Relaxed structures: HfCo6Ge6

Biaxial strain was applied to HfCo6Ge6 in the (10-10) plane. Positive strain is tensile. Indices refer to the conventional cell of the ordered crystal (P6/mmm). The atoms and the rest of the lattice relaxed, so that the only stress is the imposed one.

HfCo6Ge6 (P6/mmm), -1.6% biaxial strain in the (10-10) plane, relaxed in r2SCAN:
{"group": "Cmmm", "cell": {"a": 4.928, "b": 8.769, "c": 7.557}, "sites": [["Co", "4l", 0, 0.5, 0.2493], ["Co", "8m", 0.25, 0.25, 0.25], ["Ge", "4i", 0, 0.3326, 0], ["Ge", "4j", 0, 0.3336, 0.5], ["Ge", "4k", 0, 0, 0.3402], ["Hf", "2a", 0, 0, 0]]}

HfCo6Ge6 (P6/mmm), -1.6% biaxial strain in the (10-10) plane, relaxed in PBEsol:
{"group": "Cmmm", "cell": {"a": 4.902, "b": 8.724, "c": 7.561}, "sites": [["Co", "4l", 0, 0.5, 0.2489], ["Co", "8m", 0.25, 0.25, 0.2496], ["Ge", "4i", 0, 0.3327, 0], ["Ge", "4j", 0, 0.3337, 0.5], ["Ge", "4k", 0, 0, 0.3402], ["Hf", "2a", 0, 0, 0]]}

HfCo6Ge6 (P6/mmm), -0.8% biaxial strain in the (10-10) plane, relaxed in r2SCAN:
{"group": "Cmmm", "cell": {"a": 4.968, "b": 8.72, "c": 7.618}, "sites": [["Co", "4l", 0, 0.5, 0.2496], ["Co", "8m", 0.25, 0.25, 0.2499], ["Ge", "4i", 0, 0.333, 0], ["Ge", "4j", 0, 0.3335, 0.5], ["Ge", "4k", 0, 0, 0.34], ["Hf", "2a", 0, 0, 0]]}

HfCo6Ge6 (P6/mmm), -0.8% biaxial strain in the (10-10) plane, relaxed in PBEsol:
{"group": "Cmmm", "cell": {"a": 4.941, "b": 8.675, "c": 7.623}, "sites": [["Co", "4l", 0, 0.5, 0.2491], ["Co", "8m", 0.25, 0.25, 0.2495], ["Ge", "4i", 0, 0.333, 0], ["Ge", "4j", 0, 0.3335, 0.5], ["Ge", "4k", 0, 0, 0.34], ["Hf", "2a", 0, 0, 0]]}

HfCo6Ge6 (P6/mmm), +0.8% biaxial strain in the (10-10) plane, relaxed in r2SCAN:
{"group": "Cmmm", "cell": {"a": 5.048, "b": 8.629, "c": 7.741}, "sites": [["Co", "4l", 0, 0.5, 0.25], ["Co", "8m", 0.25, 0.25, 0.2498], ["Ge", "4i", 0, 0.3337, 0], ["Ge", "4j", 0, 0.3333, 0.5], ["Ge", "4k", 0, 0, 0.3397], ["Hf", "2a", 0, 0, 0]]}

HfCo6Ge6 (P6/mmm), +0.8% biaxial strain in the (10-10) plane, relaxed in PBEsol:
{"group": "Cmmm", "cell": {"a": 5.021, "b": 8.583, "c": 7.746}, "sites": [["Co", "4l", 0, 0.5, 0.2496], ["Co", "8m", 0.25, 0.25, 0.2492], ["Ge", "4i", 0, 0.3337, 0], ["Ge", "4j", 0, 0.3332, 0.5], ["Ge", "4k", 0, 0, 0.3396], ["Hf", "2a", 0, 0, 0]]}

HfCo6Ge6 (P6/mmm), +1.6% biaxial strain in the (10-10) plane, relaxed in r2SCAN:
{"group": "Cmmm", "cell": {"a": 5.088, "b": 8.587, "c": 7.803}, "sites": [["Co", "4l", 0, 0.5, 0.2502], ["Co", "8m", 0.25, 0.25, 0.2497], ["Ge", "4i", 0, 0.3342, 0], ["Ge", "4j", 0, 0.3333, 0.5], ["Ge", "4k", 0, 0, 0.3395], ["Hf", "2a", 0, 0, 0]]}

HfCo6Ge6 (P6/mmm), +1.6% biaxial strain in the (10-10) plane, relaxed in PBEsol:
{"group": "Cmmm", "cell": {"a": 5.061, "b": 8.539, "c": 7.807}, "sites": [["Co", "4l", 0, 0.5, 0.2498], ["Co", "8m", 0.25, 0.25, 0.2491], ["Ge", "4i", 0, 0.3342, 0], ["Ge", "4j", 0, 0.3331, 0.5], ["Ge", "4k", 0, 0, 0.3393], ["Hf", "2a", 0, 0, 0]]}

HfCo6Ge6 (P6/mmm), +1.6% biaxial strain in the (10-10) plane, other dimensions held, relaxed in r2SCAN:
{"group": "Cmmm", "cell": {"a": 5.088, "b": 8.674, "c": 7.803}, "sites": [["Co", "4l", 0, 0.5, 0.2501], ["Co", "8m", 0.25, 0.25, 0.2498], ["Ge", "4i", 0, 0.3338, 0], ["Ge", "4j", 0, 0.3334, 0.5], ["Ge", "4k", 0, 0, 0.3393], ["Hf", "2a", 0, 0, 0]]}

HfCo6Ge6 (P6/mmm), +1.6% biaxial strain in the (10-10) plane, other dimensions held, relaxed in PBEsol:
{"group": "Cmmm", "cell": {"a": 5.061, "b": 8.628, "c": 7.807}, "sites": [["Co", "4l", 0, 0.5, 0.2496], ["Co", "8m", 0.25, 0.25, 0.2493], ["Ge", "4i", 0, 0.3338, 0], ["Ge", "4j", 0, 0.3333, 0.5], ["Ge", "4k", 0, 0, 0.3392], ["Hf", "2a", 0, 0, 0]]}
